Relaxed structures: Ta2NbN3

Biaxial strain was applied to Ta2NbN3 in the (10-10) plane. Positive strain is tensile. Indices refer to the conventional cell of the ordered crystal (R32). On the hexagonal axes of the simpler crystal in which Nb and Ta aren't told apart, (10-10) is of the type {11-20}. The atoms and the rest of the lattice relaxed, so that the only stress is the imposed one.

Ta2NbN3 (R32), -1.6% biaxial strain in the (10-10) plane, relaxed in LDA (VASP):
{"group": "C2", "cell": {"a": 6.339, "b": 4.97, "c": 4.069, "beta": 105.92}, "sites": [["N", "2b", 0, 0.0016, 0.5], ["N", "4c", 0.1654, 0.4981, 0.8309], ["Nb", "2a", 0, 0.8341, 0], ["Ta", "4c", 0.1672, 0.3341, 0.3326]]}

Ta2NbN3 (R32), -1.6% biaxial strain in the (10-10) plane, relaxed in r2SCAN (our DFT code):
{"group": "C2", "cell": {"a": 6.401, "b": 5.014, "c": 4.106, "beta": 106.03}, "sites": [["N", "2b", 0, 0.0026, 0.5], ["N", "4c", 0.165, 0.4979, 0.8301], ["Nb", "2a", 0, 0.8338, 0], ["Ta", "4c", 0.1673, 0.3338, 0.3326]]}

Ta2NbN3 (R32), -1.6% biaxial strain in the (10-10) plane, relaxed in PBEsol (SIESTA):
{"group": "C2", "cell": {"a": 6.375, "b": 4.996, "c": 4.091, "beta": 105.98}, "sites": [["N", "2b", 0, 0.0022, 0.5], ["N", "4c", 0.1651, 0.4978, 0.8302], ["Nb", "2a", 0, 0.834, 0], ["Ta", "4c", 0.1673, 0.3341, 0.3326]]}

Ta2NbN3 (R32), -0.8% biaxial strain in the (10-10) plane, relaxed in LDA (VASP):
{"group": "C2", "cell": {"a": 6.372, "b": 5.011, "c": 4.073, "beta": 106.62}, "sites": [["N", "2b", 0, 0.0021, 0.5], ["N", "4c", 0.1655, 0.4985, 0.8308], ["Nb", "2a", 0, 0.8336, 0], ["Ta", "4c", 0.1672, 0.3337, 0.3327]]}

Ta2NbN3 (R32), -0.8% biaxial strain in the (10-10) plane, relaxed in r2SCAN (our DFT code):
{"group": "C2", "cell": {"a": 6.435, "b": 5.055, "c": 4.111, "beta": 106.72}, "sites": [["N", "2b", 0, 0.0031, 0.5], ["N", "4c", 0.165, 0.4982, 0.83], ["Nb", "2a", 0, 0.8335, 0], ["Ta", "4c", 0.1672, 0.3335, 0.3327]]}

Ta2NbN3 (R32), -0.8% biaxial strain in the (10-10) plane, relaxed in PBEsol (SIESTA):
{"group": "C2", "cell": {"a": 6.409, "b": 5.037, "c": 4.096, "beta": 106.67}, "sites": [["N", "2b", 0, 0.0028, 0.5], ["N", "4c", 0.1651, 0.4982, 0.8301], ["Nb", "2a", 0, 0.8336, 0], ["Ta", "4c", 0.1673, 0.3336, 0.3326]]}

Ta2NbN3 (R32), +0.8% biaxial strain in the (10-10) plane, relaxed in LDA (VASP):
{"group": "C2", "cell": {"a": 6.441, "b": 5.092, "c": 4.085, "beta": 107.94}, "sites": [["N", "2b", 0, 0.0028, 0.5], ["N", "4c", 0.1654, 0.4989, 0.8309], ["Nb", "2a", 0, 0.8332, 0], ["Ta", "4c", 0.1672, 0.3331, 0.3329]]}

Ta2NbN3 (R32), +0.8% biaxial strain in the (10-10) plane, relaxed in r2SCAN (our DFT code):
{"group": "C2", "cell": {"a": 6.506, "b": 5.137, "c": 4.125, "beta": 107.98}, "sites": [["N", "2b", 0, 0.0034, 0.5], ["N", "4c", 0.165, 0.4984, 0.8301], ["Nb", "2a", 0, 0.8333, 0], ["Ta", "4c", 0.1672, 0.3333, 0.3329]]}

Ta2NbN3 (R32), +0.8% biaxial strain in the (10-10) plane, relaxed in PBEsol (SIESTA):
{"group": "C2", "cell": {"a": 6.479, "b": 5.118, "c": 4.108, "beta": 107.97}, "sites": [["N", "2b", 0, 0.0034, 0.5], ["N", "4c", 0.165, 0.4986, 0.8303], ["Nb", "2a", 0, 0.8331, 0], ["Ta", "4c", 0.1672, 0.3331, 0.3329]]}

Ta2NbN3 (R32), +1.6% biaxial strain in the (10-10) plane, relaxed in LDA (VASP):
{"group": "C2", "cell": {"a": 6.476, "b": 5.132, "c": 4.092, "beta": 108.57}, "sites": [["N", "2a", 0, 0.3362, 0], ["N", "4c", 0.1654, 0.8323, 0.331], ["Nb", "2b", 0, 0.1664, 0.5], ["Ta", "4c", 0.1672, 0.6664, 0.833]]}

Ta2NbN3 (R32), +1.6% biaxial strain in the (10-10) plane, relaxed in PBEsol (our DFT code):
{"group": "C2", "cell": {"a": 6.507, "b": 5.152, "c": 4.111, "beta": 108.61}, "sites": [["N", "2a", 0, 0.3366, 0], ["N", "4c", 0.1652, 0.832, 0.3306], ["Nb", "2b", 0, 0.1665, 0.5], ["Ta", "4c", 0.1672, 0.6664, 0.8329]]}

Ta2NbN3 (R32), +1.6% biaxial strain in the (10-10) plane, relaxed in r2SCAN (our DFT code):
{"group": "C2", "cell": {"a": 6.542, "b": 5.178, "c": 4.133, "beta": 108.61}, "sites": [["N", "2a", 0, 0.3368, 0], ["N", "4c", 0.1649, 0.8316, 0.3302], ["Nb", "2b", 0, 0.1666, 0.5], ["Ta", "4c", 0.1672, 0.6666, 0.833]]}

Ta2NbN3 (R32), +1.6% biaxial strain in the (10-10) plane, other dimensions held, relaxed in LDA (VASP):
{"group": "C2", "cell": {"a": 6.488, "b": 5.132, "c": 4.111, "beta": 108.1}, "sites": [["N", "2b", 0, 0.0029, 0.5], ["N", "4c", 0.1653, 0.4988, 0.8309], ["Nb", "2a", 0, 0.8332, 0], ["Ta", "4c", 0.1672, 0.3331, 0.3329]]}

Ta2NbN3 (R32), +1.6% biaxial strain in the (10-10) plane, other dimensions held, relaxed in r2SCAN (our DFT code):
{"group": "C2", "cell": {"a": 6.553, "b": 5.178, "c": 4.15, "beta": 108.18}, "sites": [["N", "2b", 0, 0.0035, 0.5], ["N", "4c", 0.1649, 0.4982, 0.8301], ["Nb", "2a", 0, 0.8333, 0], ["Ta", "4c", 0.1672, 0.3333, 0.333]]}

Ta2NbN3 (R32), +1.6% biaxial strain in the (10-10) plane, other dimensions held, relaxed in PBEsol (SIESTA):
{"group": "C2", "cell": {"a": 6.526, "b": 5.159, "c": 4.134, "beta": 108.14}, "sites": [["N", "2b", 0, 0.0034, 0.5], ["N", "4c", 0.165, 0.4985, 0.8303], ["Nb", "2a", 0, 0.8332, 0], ["Ta", "4c", 0.1672, 0.3332, 0.3329]]}
